Relaxed structures: In2GaAlN4

A uniaxial stress strained In2GaAlN4 along [100]. Positive strain is tensile. Indices refer to the conventional cell of the ordered crystal (Cm). The atoms and the rest of the lattice relaxed, so that the only stress is the imposed one.

In2GaAlN4 (Cm), relaxed in PBEsol (Quantum ESPRESSO):
{"group": "Cm", "cell": {"a": 11.132, "b": 3.323, "c": 5.754, "beta": 99.96}, "sites": [["Al", "2a", 0.4988, 0, 0.5], ["Ga", "2a", 0.4988, 0.5, 0.9996], ["In", "2a", 0.2477, 0, 0.747], ["In", "2a", 0.2497, 0.5, 0.252], ["N", "2a", 0.0502, 0, 0.6758], ["N", "2a", 0.0523, 0.5, 0.1915], ["N", "2a", 0.3236, 0.5, 0.9409], ["N", "2a", 0.3289, 0, 0.4432]]}

In2GaAlN4 (Cm), -0.75% uniaxial strain along [100], relaxed in PBEsol (Quantum ESPRESSO):
{"group": "Cm", "cell": {"a": 11.049, "b": 3.325, "c": 5.768, "beta": 99.68}, "sites": [["Al", "2a", 0.4991, 0, 0.4998], ["Ga", "2a", 0.4991, 0.5, 0.9994], ["In", "2a", 0.2481, 0, 0.7478], ["In", "2a", 0.2501, 0.5, 0.2528], ["N", "2a", 0.0499, 0, 0.6752], ["N", "2a", 0.052, 0.5, 0.1909], ["N", "2a", 0.3232, 0.5, 0.9411], ["N", "2a", 0.3285, 0, 0.4432]]}

In2GaAlN4 (Cm), +0.75% uniaxial strain along [100], relaxed in PBEsol (Quantum ESPRESSO):
{"group": "Cm", "cell": {"a": 11.216, "b": 3.322, "c": 5.74, "beta": 100.24}, "sites": [["Al", "2a", 0.4986, 0, 0.5002], ["Ga", "2a", 0.4984, 0.5, 0.9997], ["In", "2a", 0.2474, 0, 0.7462], ["In", "2a", 0.2494, 0.5, 0.2513], ["N", "2a", 0.0504, 0, 0.6765], ["N", "2a", 0.0527, 0.5, 0.1921], ["N", "2a", 0.3239, 0.5, 0.9408], ["N", "2a", 0.3292, 0, 0.4432]]}

In2GaAlN4 (Cm), +1.5% uniaxial strain along [100], relaxed in PBEsol (Quantum ESPRESSO):
{"group": "Cm", "cell": {"a": 11.299, "b": 3.32, "c": 5.727, "beta": 100.52}, "sites": [["Al", "2a", 0.4983, 0, 0.5003], ["Ga", "2a", 0.4981, 0.5, 0.9997], ["In", "2a", 0.247, 0, 0.7455], ["In", "2a", 0.2491, 0.5, 0.2507], ["N", "2a", 0.0507, 0, 0.677], ["N", "2a", 0.053, 0.5, 0.1927], ["N", "2a", 0.3242, 0.5, 0.9409], ["N", "2a", 0.3296, 0, 0.4433]]}

In2GaAlN4 (Cm), +1.5% uniaxial strain along [100], other dimensions held, relaxed in PBEsol (Quantum ESPRESSO):
{"group": "Cm", "cell": {"a": 11.299, "b": 3.323, "c": 5.757, "beta": 100.1}, "sites": [["Al", "2a", 0.4983, 0, 0.5], ["Ga", "2a", 0.4981, 0.5, 0.9996], ["In", "2a", 0.2472, 0, 0.7461], ["In", "2a", 0.2493, 0.5, 0.2512], ["N", "2a", 0.0507, 0, 0.6765], ["N", "2a", 0.0529, 0.5, 0.1922], ["N", "2a", 0.3241, 0.5, 0.941], ["N", "2a", 0.3294, 0, 0.4434]]}
